Relaxed structures: Ga3AlN4

The amount of Sn in Ga3AlN4 was varied, by putting it in place of one Ga atom (site 3 of 3) in cells of 32 and 16 atoms. In each cell the atoms and the lattice relaxed.

Sn substituting for Ga (site 3 of 3) in Ga3AlN4 (Pm), 8.33% Sn, relaxed in PBE (VASP):
32
Lattice="-5.2625 0 5.5772 5.2642 0 5.5788 5.2634 6.445 0.0008" pbc="T T T"
N 3.265 4.848 0.974
Al 2.693 3.243 1.866
N 6.043 6.343 1.921
N 3.279 0.005 3.685
Ga -0.001 3.249 3.735
N 3.279 3.217 3.685
Ga 5.264 3.24 3.689
N 3.278 6.426 3.664
Ga 5.263 6.418 3.735
Ga -2.571 1.611 4.619
N 0.611 1.611 4.637
Ga 2.592 1.611 4.623
N 0.65 4.847 4.665
Ga 2.638 4.828 4.654
N 5.913 4.821 4.665
Ga 7.901 4.84 4.655
Ga 0.01 1.611 6.518
Sn 5.26 1.611 6.523
Ga -0.001 4.82 6.513
Ga 5.262 4.848 6.514
N -2.013 1.611 6.55
N 3.093 1.611 6.56
N 3.266 4.819 6.552
N 0.678 3.229 7.424
Al 2.591 3.246 7.447
Al 2.694 6.425 7.444
N 5.941 6.439 7.425
Al 7.854 6.421 7.448
N 6.044 3.324 7.499
N 3.279 3.241 9.242
Ga 5.264 6.427 9.267
N 0.712 1.611 10.11

Sn substituting for Ga (site 3 of 3) in Ga3AlN4 (Pm), 16.7% Sn, relaxed in PBE (VASP):
16
Lattice="-5.3371 -3.2449 0.0082 5.3371 -3.2449 -0.0082 -0.0086 3.2449 5.6274" pbc="T T T"
Sn -0.026 -4.867 0.92
N -2.043 -1.622 0.997
Ga 0.007 -1.622 0.952
N 3.134 -1.622 0.977
Al -2.668 -3.242 1.903
N 0.753 -3.176 1.929
Al 2.669 -3.248 1.895
N 0.753 -0.068 1.929
Ga -0.007 -3.24 3.746
N -2.003 -0.018 3.711
Ga -0.007 -0.005 3.746
N 3.334 0.018 3.702
N 0.744 -1.622 4.577
Ga -2.718 -1.622 4.674
Ga 2.73 -1.622 4.664
N 0.618 1.622 4.687
